Relaxed structures from a DFT study of interstitial F in HfSiO4 (I41/amd)

They can include metastable forms and reference structures, such as a clean host or a free molecule. Learned potentials proposed many of the starting structures, and made any amorphous part.

A periodic cell (FHf16O64Si16, charge -1), relaxed in HSE06:
97
Lattice="6.5812 -6.5812 5.9708 6.5812 6.5812 5.9708 -6.5812 -6.5812 5.9708" pbc="T T T"
O 1.202 -1.586 2.645
O -1.221 -1.701 2.67
Si -0.003 -1.648 3.733
Hf 3.31 1.649 3.736
O 3.266 -2.835 4.131
O 3.275 -0.42 4.152
O 0.024 -2.859 4.811
O -0.02 -0.443 4.816
Hf -0.043 -4.934 5.24
Si 3.283 -1.64 5.222
O -4.446 -4.837 5.474
O -2.103 -4.926 5.642
O 2.054 -4.935 5.644
O 4.46 -4.87 5.585
O 4.509 1.652 5.64
O 2.084 1.636 5.672
O 2.078 -1.638 6.305
O 4.505 -1.647 6.289
Si -3.367 -5.011 6.74
Si 3.284 -4.928 6.702
Hf 6.583 -1.672 6.721
Hf -0.004 -1.642 6.715
Si 3.301 1.644 6.724
Hf 6.556 4.973 6.725
O 6.122 -6.185 7.127
O 0.01 -6.146 7.15
O 6.602 -3.754 7.118
O -0.007 -3.717 7.141
O 6.58 0.427 7.135
O 6.586 2.862 7.133
F -4.94 -5.649 7.454
O -2.841 -6.182 7.802
O 3.281 -6.145 7.776
O -3.314 -3.753 7.806
O 3.298 -3.718 7.784
O 3.318 0.425 7.79
O 3.296 2.861 7.793
Hf -3.264 -8.191 8.198
Hf 3.296 -8.221 8.207
Si 6.656 -5.013 8.184
Si 0.007 -4.928 8.222
Hf 3.294 -1.643 8.212
Si 6.584 1.646 8.207
O -1.199 -8.272 8.633
O 1.223 -8.223 8.63
O 5.372 -1.658 8.62
O -1.214 -1.646 8.638
O 1.214 -1.638 8.62
O 7.793 -1.648 8.629
O -1.169 -4.869 9.339
O 1.238 -4.934 9.281
O 5.395 -4.922 9.285
O 7.795 1.646 9.281
O 5.378 1.653 9.288
O 7.738 -4.847 9.447
Si 0.012 -8.229 9.704
Hf 3.334 -4.933 9.689
Si 0.009 -1.639 9.704
Si 6.578 -1.641 9.706
Hf 3.298 1.667 9.706
Hf 9.856 1.657 9.699
O 3.308 -9.406 10.089
O 3.3 -6.998 10.124
O 3.268 -2.859 10.115
O 9.866 -2.857 10.113
O 3.31 -0.441 10.11
O 9.872 -0.434 10.12
O 0.005 -9.439 10.781
O 0 -7.015 10.776
O 0.025 -2.835 10.794
O 6.567 -2.825 10.807
O 0.018 -0.419 10.775
O 6.574 -0.419 10.772
Hf -0.018 -11.512 11.186
Si 3.294 -8.222 11.189
Hf 0.019 -4.924 11.195
Hf 6.574 -4.916 11.189
Si 3.293 -1.647 11.191
Si 9.86 -1.649 11.192
O 2.078 -4.935 11.616
O 4.495 -4.928 11.609
O 2.079 -8.228 12.265
O 4.5 -8.24 12.275
O 4.513 -1.698 12.254
O 11.07 -1.692 12.263
O 2.09 -1.587 12.28
O 8.649 -1.641 12.267
Si 3.289 -4.935 12.69
Hf 6.575 -1.64 12.692
O 6.555 -6.156 13.105
O 6.577 -3.72 13.102
O 3.292 -6.154 13.761
O 3.287 -3.719 13.763
Hf 3.29 -8.253 14.172
Si 6.571 -4.937 14.17
O 7.789 -4.945 15.222
O 5.364 -4.929 15.256

A periodic cell (FHf16O64Si16, net moment 1 μB), relaxed in HSE06:
97
Lattice="6.5812 -6.5812 5.9708 6.5812 6.5812 5.9708 -6.5812 -6.5812 5.9708" pbc="T T T"
F 1.125 0.408 1.369
O -1.196 -1.693 2.668
O 1.222 -1.723 2.669
Si 0.013 -1.671 3.747
Hf 3.301 1.659 3.73
O 3.296 -2.834 4.136
O 3.286 -0.419 4.141
O 0.009 -2.861 4.838
O 0.014 -0.436 4.796
Hf 0.007 -4.931 5.226
Si 3.301 -1.631 5.221
O -4.453 -4.874 5.583
O -2.052 -4.903 5.627
O 2.07 -4.925 5.637
O 4.467 -4.829 5.576
O 2.094 1.651 5.647
O 4.516 1.651 5.641
O 2.093 -1.635 6.305
O 4.52 -1.637 6.293
Si -3.264 -4.918 6.703
Si 3.291 -4.905 6.699
Hf 6.601 -1.652 6.719
Hf 0.014 -1.635 6.727
Si 3.305 1.65 6.719
Hf 6.59 4.913 6.739
O 0.009 -6.135 7.136
O 5.809 -6.12 7.139
O 6.648 -3.779 7.102
O 6.596 0.429 7.131
O 6.583 2.854 7.12
O 0.012 -3.706 7.151
O -3.131 -6.128 7.788
O 3.315 -6.131 7.768
O -3.303 -3.715 7.792
O 3.297 -3.709 7.789
O 3.309 0.438 7.795
O 3.294 2.861 7.797
Hf -3.267 -8.22 8.206
Hf 3.308 -8.223 8.205
Si 6.584 -4.978 8.204
Si 0.014 -4.924 8.215
Hf 3.306 -1.633 8.214
Si 6.59 1.642 8.204
O -1.195 -8.222 8.626
O 1.231 -8.208 8.624
O 5.391 -1.66 8.615
O 1.229 -1.618 8.641
O 7.807 -1.642 8.621
O -1.194 -1.61 8.652
O -1.187 -4.906 9.305
O 1.232 -4.933 9.286
O 5.393 -4.876 9.32
O 7.773 -4.887 9.337
O 5.38 1.652 9.278
O 7.801 1.658 9.278
Si 0.018 -8.206 9.695
Hf 3.315 -4.923 9.704
Si 0.023 -1.614 9.725
Si 6.597 -1.641 9.702
Hf 3.305 1.661 9.702
Hf 9.869 1.665 9.691
O 3.311 -9.416 10.107
O 3.319 -6.999 10.113
O 3.313 -2.85 10.108
O 9.877 -2.847 10.108
O 3.307 -0.427 10.13
O 9.893 -0.421 10.13
O 0.014 -9.424 10.768
O 0.014 -7.005 10.78
O 0.021 -2.833 10.796
O 6.6 -2.833 10.795
O 0.045 -0.411 10.83
O 6.591 -0.42 10.768
Hf -0.012 -11.475 11.151
Si 3.31 -8.211 11.191
Hf 0.015 -4.93 11.189
Hf 6.595 -4.918 11.19
Si 3.31 -1.651 11.196
Si 9.885 -1.645 11.194
O 2.09 -4.923 11.613
O 4.514 -4.932 11.617
O 2.092 -8.212 12.262
O 4.515 -8.219 12.28
O 2.105 -1.702 12.278
O 11.094 -1.702 12.269
O 4.525 -1.645 12.267
O 8.674 -1.631 12.271
Si 3.303 -4.93 12.689
Hf 6.596 -1.632 12.684
O 6.593 -6.14 13.097
O 6.595 -3.71 13.102
O 3.295 -6.143 13.765
O 3.319 -3.721 13.77
Hf 3.307 -8.216 14.183
Si 6.594 -4.927 14.166
O 5.386 -4.93 15.251
O 7.797 -4.926 15.251

A periodic cell (FHf16O64Si16, charge +3), relaxed in HSE06:
97
Lattice="6.5812 -6.5812 5.9708 6.5812 6.5812 5.9708 -6.5812 -6.5812 5.9708" pbc="T T T"
O -1.165 -1.623 2.575
O 1.247 -1.687 2.713
Hf 3.332 1.641 3.741
Si -0.017 -1.629 3.754
O 3.323 -2.825 4.162
O 3.316 -0.416 4.172
O -0.039 -2.838 4.821
O -0.008 -0.406 4.802
Hf 0.027 -4.919 5.263
Si 3.295 -1.625 5.254
O -2.08 -4.928 5.644
O -4.531 -4.962 5.654
O 2.129 -4.913 5.651
O 4.577 -4.818 5.663
O 2.108 1.657 5.675
O 4.539 1.709 5.651
O 2.078 -1.625 6.328
O 4.508 -1.632 6.331
Si -3.292 -4.933 6.721
Si 3.341 -4.901 6.728
Hf 0 -1.625 6.705
Si 3.327 1.683 6.736
Hf 6.569 -1.598 6.756
Hf 6.811 4.711 6.879
O 0.021 -6.124 7.139
O 6.619 -3.723 7.11
O 0.048 -3.69 7.153
O 6.59 0.42 7.155
O 6.628 2.791 7.18
F 6.806 -6.118 7.334
O 3.41 -6.174 7.746
O -3.285 -6.136 7.815
O -3.295 -3.711 7.776
O 3.292 -3.715 7.832
O 3.324 0.475 7.822
O 3.368 2.923 7.794
Si 0.035 -4.914 8.216
Hf 3.3 -1.621 8.229
Hf -3.219 -8.2 8.254
Hf 3.245 -8.203 8.324
Si 6.641 -4.785 8.302
Si 6.606 1.58 8.269
O -1.186 -8.179 8.623
O 1.223 -8.161 8.644
O 5.367 -1.642 8.649
O 7.779 -1.627 8.622
O -1.253 -1.723 8.663
O 1.201 -1.549 8.688
O -1.174 -4.884 9.3
O 1.246 -4.95 9.295
O 5.395 -4.899 9.282
O 7.836 -4.871 9.34
O 5.392 1.634 9.322
O 7.816 1.643 9.325
Si 0.007 -8.129 9.695
Hf 3.312 -4.898 9.721
Si -0.027 -1.775 9.67
Si 6.582 -1.626 9.719
Hf 3.333 1.647 9.717
Hf 9.879 1.699 9.707
O 3.281 -9.415 10.143
O 3.311 -6.999 10.128
O 9.743 -2.87 10.064
O 3.292 -2.835 10.139
O 3.307 -0.413 10.135
O 9.836 -0.4 10.109
O 0.024 -9.34 10.768
O -0.011 -6.97 10.801
O 0.115 -2.852 10.84
O 6.616 -2.833 10.8
O -0.198 -0.437 10.818
O 6.626 -0.421 10.802
Hf 0.033 -11.273 11.098
Si 9.678 -1.652 11.065
Si 3.293 -8.201 11.222
Hf 0.033 -4.96 11.196
Hf 6.614 -4.911 11.237
Si 3.343 -1.623 11.204
O 2.098 -4.92 11.626
O 4.525 -4.898 11.613
O 11.216 -1.777 11.907
O 11.867 -0.578 11.855
O 2.066 -8.196 12.274
O 4.504 -8.196 12.289
O 2.13 -1.592 12.302
O 4.539 -1.629 12.287
O 8.737 -1.644 12.338
Si 3.318 -4.911 12.698
Hf 6.586 -1.618 12.684
O 6.573 -6.138 13.114
O 6.62 -3.693 13.117
O 3.323 -6.119 13.778
O 3.294 -3.691 13.775
Hf 3.262 -8.215 14.132
Si 6.597 -4.918 14.169
O 5.397 -4.88 15.265
O 7.8 -4.921 15.27

A periodic cell (FHf16O64Si16, net moment 1 μB), relaxed in HSE06:
97
Lattice="6.5812 -6.5812 5.9708 6.5812 6.5812 5.9708 -6.5812 -6.5812 5.9708" pbc="T T T"
O 1.152 -1.6 2.61
O -1.199 -2.437 2.659
Si -0.048 -1.641 3.717
Hf 3.302 1.649 3.726
O 3.277 -2.848 4.127
O 3.292 -0.431 4.133
O 0.055 -2.839 4.83
O 0.064 -0.461 4.861
Hf 0.017 -4.919 5.214
Si 3.297 -1.641 5.213
O -4.477 -4.932 5.619
O -2.061 -4.919 5.624
O 2.088 -4.93 5.623
O 4.511 -4.929 5.641
O 2.093 1.64 5.621
O 4.519 1.654 5.643
O 2.107 -1.643 6.309
O 4.519 -1.646 6.278
Si -3.273 -4.93 6.705
Si 3.291 -4.93 6.709
Hf 0.023 -1.639 6.703
Hf 6.587 -1.649 6.708
Si 3.294 1.645 6.707
Hf 6.629 4.915 6.658
O 0.014 -6.147 7.123
O 6.642 -6.107 7.065
O 0.008 -3.724 7.126
O 6.622 -3.705 7.11
O 6.595 0.413 7.124
O 6.693 2.814 7.06
O -3.271 -6.148 7.775
O 3.25 -6.137 7.79
O -3.281 -3.723 7.792
O 3.293 -3.716 7.781
O 3.308 0.433 7.784
O 3.232 2.856 7.781
Hf -3.299 -8.22 8.206
Hf 3.258 -8.232 8.22
Si 0.01 -4.934 8.2
Si 6.603 -4.918 8.185
Hf 3.307 -1.644 8.194
Si 6.616 1.637 8.183
O -1.218 -8.222 8.613
O 1.206 -8.235 8.602
O -1.203 -1.645 8.61
O 1.231 -1.643 8.616
O 5.385 -1.648 8.619
O 7.814 -1.643 8.634
F 5.385 -7.123 8.84
O 5.386 1.67 9.249
O 7.807 -4.959 9.274
O -1.202 -4.941 9.277
O 1.219 -4.922 9.28
O 5.395 -4.789 9.272
O 7.811 1.646 9.274
Si -0.005 -8.229 9.687
Hf 3.305 -4.927 9.687
Si 0.012 -1.643 9.677
Si 6.596 -1.641 9.698
Hf 3.292 1.648 9.686
Hf 9.888 1.651 9.695
O 3.235 -9.439 10.124
O 3.228 -7.023 10.117
O 3.298 -2.854 10.108
O 9.911 -2.851 10.135
O 3.315 -0.426 10.107
O 9.903 -0.427 10.125
O 0.008 -9.437 10.762
O 0.016 -7.017 10.76
O 0.009 -2.852 10.762
O 6.614 -2.841 10.789
O 0.012 -0.439 10.762
O 6.583 -0.421 10.768
Hf 0.019 -11.51 11.185
Si 3.267 -8.227 11.201
Hf 0.024 -4.951 11.177
Hf 6.601 -4.935 11.185
Si 3.314 -1.641 11.177
Si 9.907 -1.634 11.208
O 4.521 -4.954 11.595
O 2.106 -4.947 11.588
O 4.503 -8.227 12.249
O 2.077 -8.224 12.292
O 2.097 -1.641 12.25
O 4.513 -1.642 12.264
O 8.686 -1.635 12.277
O 11.109 -1.614 12.315
Si 3.308 -4.939 12.674
Hf 6.588 -1.643 12.672
O 6.59 -6.142 13.104
O 6.589 -3.72 13.095
O 3.301 -3.717 13.743
O 3.304 -6.145 13.76
Hf 3.303 -8.223 14.181
Si 6.589 -4.931 14.173
O 5.376 -4.927 15.25
O 7.8 -4.943 15.252

A periodic cell (FHf16O64Si16, charge +2, net moment 1 μB), relaxed in HSE06:
97
Lattice="6.5812 -6.5812 5.9708 6.5812 6.5812 5.9708 -6.5812 -6.5812 5.9708" pbc="T T T"
O -1.211 -1.701 2.714
O 1.208 -1.698 2.712
Si -0.001 -1.649 3.79
Hf 3.304 1.661 3.761
O 3.331 -2.849 4.168
O 3.308 -0.423 4.153
O 0.001 -2.862 4.848
O -0.002 -0.412 4.822
Si 3.311 -1.629 5.235
Hf -0.004 -4.95 5.273
O -4.578 -4.939 5.674
O -2.124 -4.946 5.654
O 2.116 -4.941 5.659
O 4.571 -4.927 5.673
O 2.084 1.645 5.676
O 4.516 1.643 5.671
O 2.092 -1.62 6.294
O 4.521 -1.623 6.321
Si -3.334 -4.933 6.734
Si 3.331 -4.932 6.735
Hf 0.002 -1.664 6.671
Si 3.298 1.649 6.746
Hf 6.583 -1.593 6.766
Hf 6.575 4.721 6.91
O -0.015 -3.75 7.113
O 6.582 -3.759 7.12
O 0 -6.153 7.151
O 6.582 0.407 7.174
O 6.582 2.768 7.181
F 6.569 -6.207 7.564
O -3.348 -6.137 7.819
O 3.345 -6.138 7.818
O -3.33 -3.718 7.804
O 3.335 -3.719 7.805
O 3.28 0.44 7.83
O 3.328 2.866 7.817
Hf -3.278 -8.217 8.228
Hf 3.274 -8.218 8.233
Si -0.003 -4.939 8.214
Hf 3.315 -1.652 8.214
Si 6.579 -4.783 8.349
Si 6.582 1.575 8.283
O 1.24 -1.89 8.538
O -1.214 -8.176 8.618
O 1.21 -8.181 8.62
O -1.226 -1.832 8.572
O 5.377 -1.657 8.653
O 7.788 -1.656 8.654
O -1.206 -4.889 9.3
O 1.203 -4.885 9.297
O 5.367 1.619 9.335
O 7.795 1.62 9.336
O 5.356 -4.829 9.36
O 7.805 -4.836 9.356
Si 0.017 -2.005 9.528
Si -0.003 -8.097 9.669
Hf 3.277 -4.921 9.733
Si 6.582 -1.643 9.737
Hf 3.297 1.654 9.723
Hf 9.865 1.652 9.726
O 3.257 -9.431 10.144
O 3.274 -7.005 10.128
O 9.895 -2.851 10.148
O 0.118 -0.387 10.117
O 3.193 -0.434 10.131
O 9.958 -0.434 10.14
O 3.265 -2.853 10.15
O -0.011 -9.267 10.794
O 0.002 -6.935 10.777
O 6.582 -2.844 10.816
O 6.579 -0.431 10.804
O -0.005 -2.826 10.873
Hf 0.002 -11.189 11.091
Si 3.275 -8.211 11.21
Hf -0.002 -4.956 11.216
Si 3.245 -1.638 11.221
Si 9.907 -1.641 11.226
Hf 6.579 -4.915 11.26
O -0.043 -0.217 11.382
O 2.064 -4.934 11.642
O 4.496 -4.948 11.649
O 2.061 -8.209 12.292
O 4.491 -8.201 12.276
O 2.018 -1.635 12.301
O 4.467 -1.624 12.287
O 8.685 -1.63 12.29
O 11.128 -1.646 12.311
Si 3.282 -4.935 12.718
Hf 6.577 -1.632 12.678
O 6.566 -3.713 13.094
O 6.598 -6.169 13.179
O 3.291 -6.142 13.803
O 3.261 -3.717 13.788
Hf 3.272 -8.231 14.19
Si 6.585 -4.903 14.181
O 5.379 -4.834 15.269
O 7.794 -4.771 15.258

A periodic cell (FHf16O64Si16, charge +1), relaxed in DD-RSH-CAM:
97
Lattice="6.5812 -6.5812 5.9708 6.5812 6.5812 5.9708 -6.5812 -6.5812 5.9708" pbc="T T T"
O -1.205 -1.682 2.701
O 1.197 -1.708 2.694
Si 0 -1.648 3.775
Hf 3.303 1.662 3.764
O 3.312 -2.837 4.149
O 3.299 -0.425 4.154
O -0.009 -2.849 4.843
O 0.006 -0.419 4.812
Si 3.31 -1.633 5.224
Hf -0.01 -4.94 5.259
O -4.548 -4.951 5.665
O -2.12 -4.942 5.654
O 2.089 -4.932 5.667
O 4.506 -4.846 5.652
O 4.508 1.641 5.667
O 2.095 1.661 5.681
O 2.099 -1.633 6.279
O 4.512 -1.633 6.309
Si -3.324 -4.929 6.732
Si 3.309 -4.918 6.731
Hf 0.014 -1.658 6.696
Hf 6.588 -1.626 6.741
Si 3.302 1.648 6.746
Hf 6.549 4.766 6.848
O -0.011 -6.139 7.149
O 6.588 -3.797 7.107
O -0.035 -3.746 7.125
O 6.583 0.403 7.167
O 6.577 2.775 7.154
F 6.643 -6.203 7.626
O -3.341 -6.123 7.819
O 3.339 -6.133 7.801
O -3.305 -3.718 7.801
O 3.309 -3.728 7.82
O 3.287 0.438 7.816
O 3.32 2.845 7.827
Hf -3.291 -8.219 8.224
Hf 3.262 -8.231 8.235
Si -0.008 -4.931 8.215
Hf 3.316 -1.654 8.204
Si 6.584 1.587 8.254
Si 6.59 -4.783 8.35
O 1.243 -1.851 8.521
O -1.215 -8.193 8.631
O 1.192 -8.2 8.634
O -1.185 -1.679 8.628
O 5.396 -1.677 8.636
O 7.79 -1.661 8.653
O -1.203 -4.913 9.302
O 1.196 -4.914 9.293
O 5.378 1.631 9.314
O 7.787 1.631 9.319
O 5.366 -4.835 9.354
O 7.801 -4.802 9.37
Si 0.075 -1.783 9.597
Si -0.011 -8.161 9.695
Hf 3.276 -4.923 9.731
Si 6.585 -1.641 9.729
Hf 3.299 1.651 9.714
Hf 9.866 1.652 9.735
O 3.283 -7.014 10.134
O 9.895 -2.842 10.143
O 3.277 -0.444 10.116
O 3.282 -9.425 10.151
O 3.258 -2.848 10.156
O 9.91 -0.437 10.169
O 0.494 -0.358 10.311
O -0.024 -9.349 10.791
O 0.002 -6.977 10.784
O -0.008 -2.804 10.823
O 6.568 -2.829 10.815
O 6.567 -0.43 10.792
Hf 0.007 -11.363 11.072
Si 3.287 -8.213 11.218
Hf -0.001 -4.949 11.199
Si 9.88 -1.652 11.237
Si 3.246 -1.63 11.216
Hf 6.582 -4.911 11.258
O 4.486 -4.954 11.648
O 2.071 -4.939 11.639
O 2.077 -8.219 12.291
O 4.494 -8.204 12.29
O 2.032 -1.62 12.297
O 4.455 -1.623 12.291
O 8.649 -1.637 12.285
O 11.04 -1.734 12.366
Si 3.28 -4.94 12.717
Hf 6.562 -1.629 12.69
O 6.626 -6.142 13.142
O 6.539 -3.716 13.094
O 3.282 -6.139 13.802
O 3.274 -3.728 13.782
Hf 3.3 -8.223 14.21
Si 6.595 -4.907 14.171
O 7.805 -4.737 15.222
O 5.396 -4.918 15.257
O 6.181 -6.837 17.363

A periodic cell (FHf16O64Si16, net moment 1 μB), relaxed in DD-RSH-CAM:
97
Lattice="6.5812 -6.5812 5.9708 6.5812 6.5812 5.9708 -6.5812 -6.5812 5.9708" pbc="T T T"
O 1.142 -1.624 2.611
O -1.235 -2.426 2.705
Si -0.047 -1.625 3.723
Hf 3.305 1.648 3.723
O 3.281 -2.844 4.13
O 3.287 -0.442 4.134
O 0.051 -2.827 4.83
O 0.069 -0.465 4.878
Hf 0.015 -4.913 5.214
Si 3.297 -1.645 5.214
O -4.47 -4.936 5.621
O -2.069 -4.923 5.626
O 2.095 -4.936 5.629
O 4.504 -4.928 5.638
O 2.097 1.64 5.621
O 4.507 1.648 5.642
O 2.115 -1.648 6.31
O 4.513 -1.645 6.276
Hf 6.634 4.924 6.65
Si -3.273 -4.933 6.705
Si 3.295 -4.935 6.708
Hf 0.022 -1.642 6.704
Hf 6.59 -1.644 6.711
Si 3.292 1.641 6.705
O 0.013 -6.139 7.126
O 6.65 -6.088 7.052
O 0.012 -3.734 7.129
O 6.618 -3.705 7.116
O 6.596 0.428 7.126
O 6.675 2.816 7.061
O -3.276 -6.143 7.775
O 3.271 -6.137 7.788
O -3.284 -3.732 7.789
O 3.293 -3.729 7.78
O 3.304 0.438 7.781
O 3.235 2.844 7.778
Hf -3.302 -8.223 8.203
Hf 3.234 -8.241 8.219
Si 0.011 -4.936 8.202
Si 6.6 -4.916 8.185
Hf 3.309 -1.647 8.193
Si 6.614 1.647 8.182
O -1.215 -8.223 8.616
O 1.192 -8.23 8.605
O -1.197 -1.645 8.611
O 1.225 -1.643 8.615
O 5.392 -1.641 8.62
O 7.808 -1.64 8.636
F 5.487 -7.112 8.825
O 5.392 1.677 9.246
O 7.797 -4.959 9.273
O -1.194 -4.937 9.277
O 1.216 -4.929 9.278
O 5.4 -4.784 9.27
O 7.804 1.65 9.271
Si -0.011 -8.224 9.689
Hf 3.313 -4.93 9.687
Si 0.013 -1.642 9.672
Si 6.596 -1.638 9.698
Hf 3.291 1.645 9.69
Hf 9.886 1.646 9.697
O 3.211 -9.442 10.129
O 3.268 -7.042 10.106
O 3.298 -2.85 10.108
O 9.908 -2.846 10.136
O 3.31 -0.437 10.107
O 9.905 -0.437 10.129
O 0.003 -9.426 10.76
O 0.009 -7.02 10.76
O 0.014 -2.841 10.758
O 6.612 -2.831 10.787
O 0.014 -0.447 10.757
O 6.585 -0.425 10.766
Hf 0.019 -11.505 11.189
Si 3.269 -8.235 11.198
Hf 0.021 -4.947 11.178
Hf 6.595 -4.93 11.187
Si 3.313 -1.644 11.175
Si 9.908 -1.637 11.209
O 2.113 -4.953 11.588
O 4.513 -4.952 11.597
O 4.493 -8.237 12.25
O 2.102 -1.643 12.245
O 2.083 -8.213 12.285
O 4.504 -1.645 12.261
O 8.692 -1.637 12.276
O 11.104 -1.622 12.315
Si 3.308 -4.941 12.674
Hf 6.582 -1.637 12.667
O 6.59 -6.134 13.107
O 6.59 -3.722 13.096
O 3.299 -3.727 13.742
O 3.306 -6.139 13.759
Hf 3.303 -8.225 14.179
Si 6.588 -4.929 14.171
O 5.384 -4.924 15.247
O 7.789 -4.939 15.251

A periodic cell (FHf16O64Si16, charge -1), relaxed in DD-RSH-CAM:
97
Lattice="6.5812 -6.5812 5.9708 6.5812 6.5812 5.9708 -6.5812 -6.5812 5.9708" pbc="T T T"
O 1.192 -1.588 2.645
O -1.215 -1.694 2.671
Si -0.003 -1.65 3.733
Hf 3.312 1.647 3.742
O 3.27 -2.831 4.135
O 3.278 -0.427 4.157
O 0.017 -2.853 4.809
O -0.02 -0.453 4.813
Hf -0.044 -4.935 5.239
Si 3.284 -1.641 5.222
O -4.44 -4.851 5.474
O -2.115 -4.932 5.649
O 2.061 -4.934 5.646
O 4.451 -4.878 5.589
O 4.502 1.652 5.644
O 2.094 1.639 5.675
O 2.085 -1.641 6.302
O 4.497 -1.649 6.288
Si -3.376 -5.009 6.746
Si 3.283 -4.929 6.704
Hf 6.582 -1.668 6.719
Hf 0 -1.639 6.714
Si 3.301 1.645 6.727
Hf 6.552 4.971 6.723
O 6.158 -6.181 7.122
O 6.608 -3.759 7.116
O -0.008 -3.725 7.142
O 6.582 0.434 7.139
O 6.585 2.854 7.136
O 0.008 -6.138 7.151
F -4.939 -5.607 7.455
O -2.873 -6.178 7.807
O 3.283 -6.139 7.775
O -3.319 -3.759 7.809
O 3.299 -3.725 7.783
O 3.315 0.431 7.789
O 3.298 2.855 7.793
Hf -3.262 -8.191 8.204
Hf 3.296 -8.224 8.205
Si 6.665 -5.011 8.177
Si 0.009 -4.928 8.221
Hf 3.292 -1.639 8.21
Si 6.583 1.647 8.208
O -1.19 -8.261 8.633
O 1.216 -8.223 8.633
O 5.38 -1.657 8.622
O -1.205 -1.649 8.636
O 1.206 -1.641 8.623
O 7.785 -1.648 8.63
O -1.16 -4.878 9.336
O 1.23 -4.933 9.28
O 5.407 -4.929 9.278
O 7.787 1.647 9.279
O 5.384 1.653 9.289
O 7.732 -4.86 9.447
Si 0.011 -8.229 9.705
Hf 3.336 -4.934 9.685
Si 0.008 -1.64 9.703
Si 6.578 -1.64 9.705
Hf 3.296 1.664 9.706
Hf 9.852 1.657 9.698
O 3.306 -9.398 10.093
O 3.301 -7.006 10.125
O 3.274 -2.853 10.116
O 9.868 -2.851 10.116
O 3.309 -0.452 10.112
O 9.87 -0.441 10.121
O 0.004 -9.431 10.779
O 0.003 -7.022 10.775
O 0.021 -2.83 10.79
O 6.568 -2.818 10.802
O 0.015 -0.427 10.769
O 6.571 -0.425 10.771
Hf -0.021 -11.514 11.184
Si 3.295 -8.22 11.191
Hf 0.019 -4.924 11.2
Hf 6.578 -4.918 11.187
Si 3.295 -1.649 11.192
Si 9.861 -1.648 11.191
O 2.086 -4.934 11.616
O 4.489 -4.929 11.607
O 2.087 -8.229 12.265
O 4.492 -8.238 12.275
O 4.506 -1.692 12.255
O 11.063 -1.681 12.262
O 2.099 -1.588 12.28
O 8.657 -1.641 12.263
Si 3.29 -4.935 12.688
Hf 6.578 -1.643 12.689
O 6.557 -6.15 13.106
O 6.574 -3.726 13.102
O 3.291 -6.147 13.757
O 3.288 -3.727 13.76
Hf 3.29 -8.25 14.178
Si 6.571 -4.936 14.168
O 7.778 -4.942 15.221
O 5.37 -4.929 15.252

A periodic cell (FHf16O64Si16, net moment 1 μB), relaxed in DD-RSH-CAM:
97
Lattice="6.5812 -6.5812 5.9708 6.5812 6.5812 5.9708 -6.5812 -6.5812 5.9708" pbc="T T T"
F 1.083 0.466 1.415
O -1.191 -1.698 2.668
O 1.209 -1.703 2.663
Si 0.012 -1.673 3.746
Hf 3.303 1.659 3.734
O 3.29 -2.825 4.132
O 3.291 -0.424 4.146
O 0.012 -2.857 4.834
O 0.015 -0.449 4.796
Hf 0.007 -4.932 5.228
Si 3.301 -1.631 5.22
O -4.447 -4.892 5.587
O -2.058 -4.906 5.633
O 2.073 -4.922 5.643
O 4.457 -4.826 5.572
O 4.514 1.654 5.645
O 2.105 1.654 5.654
O 2.102 -1.636 6.304
O 4.514 -1.64 6.289
Si -3.266 -4.92 6.706
Si 3.292 -4.9 6.697
Hf 6.601 -1.657 6.72
Hf 0.014 -1.634 6.727
Si 3.31 1.652 6.721
Hf 6.587 4.889 6.736
O 0.011 -6.128 7.138
O 5.776 -6.129 7.14
O 6.639 -3.802 7.095
O 6.596 0.433 7.131
O 6.587 2.839 7.121
O 0.014 -3.713 7.153
O -3.146 -6.118 7.792
O 3.327 -6.124 7.759
O -3.293 -3.719 7.787
O 3.306 -3.715 7.791
O 3.311 0.445 7.794
O 3.297 2.854 7.8
Hf -3.272 -8.21 8.206
Hf 3.305 -8.226 8.204
Si 6.614 -4.996 8.201
Si 0.019 -4.924 8.216
Hf 3.307 -1.633 8.213
Si 6.589 1.636 8.206
O -1.19 -8.22 8.625
O 1.223 -8.209 8.624
O 5.399 -1.661 8.615
O 1.223 -1.617 8.646
O 7.8 -1.646 8.621
O -1.185 -1.611 8.653
O -1.175 -4.908 9.303
O 1.232 -4.933 9.283
O 5.416 -4.902 9.315
O 5.388 1.649 9.278
O 7.794 1.654 9.276
O 7.779 -4.872 9.357
Si 0.016 -8.204 9.692
Hf 3.326 -4.925 9.7
Si 0.023 -1.613 9.726
Si 6.597 -1.643 9.7
Hf 3.307 1.659 9.706
Hf 9.868 1.666 9.692
O 3.306 -9.41 10.112
O 3.317 -7.009 10.111
O 3.309 -2.845 10.116
O 9.879 -2.839 10.109
O 3.311 -0.437 10.125
O 9.891 -0.428 10.133
O 0.014 -9.415 10.762
O 0.016 -7.014 10.778
O 0.023 -2.827 10.794
O 6.594 -2.825 10.795
O 0.039 -0.416 10.831
O 6.592 -0.428 10.764
Hf -0.013 -11.466 11.138
Si 3.309 -8.211 11.193
Hf 0.017 -4.936 11.186
Hf 6.6 -4.918 11.186
Si 3.306 -1.646 11.196
Si 9.882 -1.646 11.194
O 2.1 -4.926 11.612
O 4.507 -4.929 11.614
O 2.098 -8.213 12.262
O 4.508 -8.217 12.278
O 2.106 -1.671 12.276
O 11.085 -1.707 12.268
O 4.513 -1.644 12.267
O 8.678 -1.633 12.269
Si 3.305 -4.929 12.687
Hf 6.593 -1.632 12.681
O 6.596 -6.136 13.098
O 6.596 -3.713 13.101
O 3.298 -6.133 13.764
O 3.311 -3.724 13.764
Hf 3.309 -8.215 14.184
Si 6.594 -4.926 14.159
O 5.395 -4.925 15.245
O 7.788 -4.923 15.246
